Relaxed structures: SnZnS2

Sheets with different numbers of (0001) layers were taken from layered SnZnS2, stacked as in the bulk. Indices refer to the conventional cell of the ordered crystal (R3m). Each sheet stands free in vacuum, and its atoms and in-plane lattice relaxed.

SnZnS2 (R3m), relaxed in rev-vdW-DF2 (VASP):
{"group": "R3m", "cell": {"a": 3.836, "c": 23.268}, "sites": [["S", "3a", 0, 0, 0.6099], ["S", "3a", 0, 0, 0.8157], ["Sn", "3a", 0, 0, 0.0032], ["Zn", "3a", 0, 0, 0.1289]]}

A sheet of SnZnS2 (R3m), 2 layers, relaxed in rev-vdW-DF2 (VASP):
8
Lattice="3.8445 0 0 -1.9222 3.3294 0 0 0 25.5275" pbc="T T F"
S 0 0 6.485
Zn 0 2.22 6.869
Sn 0 2.22 9.869
S 0 0 11.275
S 0 2.22 14.302
Zn 1.922 1.11 14.69
Sn 1.922 1.11 17.676
S 0 2.22 19.079

A sheet of SnZnS2 (R3m), 4 layers, relaxed in rev-vdW-DF2 (VASP):
16
Lattice="3.8468 0 0 -1.9234 3.3314 0 0 0 41.0242" pbc="T T F"
S 0 0 6.485
Zn 0 2.221 6.867
Sn 0 2.221 9.861
S 0 0 11.265
S 0 2.221 14.276
Zn 1.923 1.11 14.661
Sn 1.923 1.11 17.636
S 0 2.221 19.037
S 1.923 1.11 22.033
Zn 0 0 22.418
Sn 0 0 25.392
S 1.923 1.11 26.794
S 0 0 29.804
Zn 0 2.221 30.189
Sn 0 2.221 33.172
S 0 0 34.574
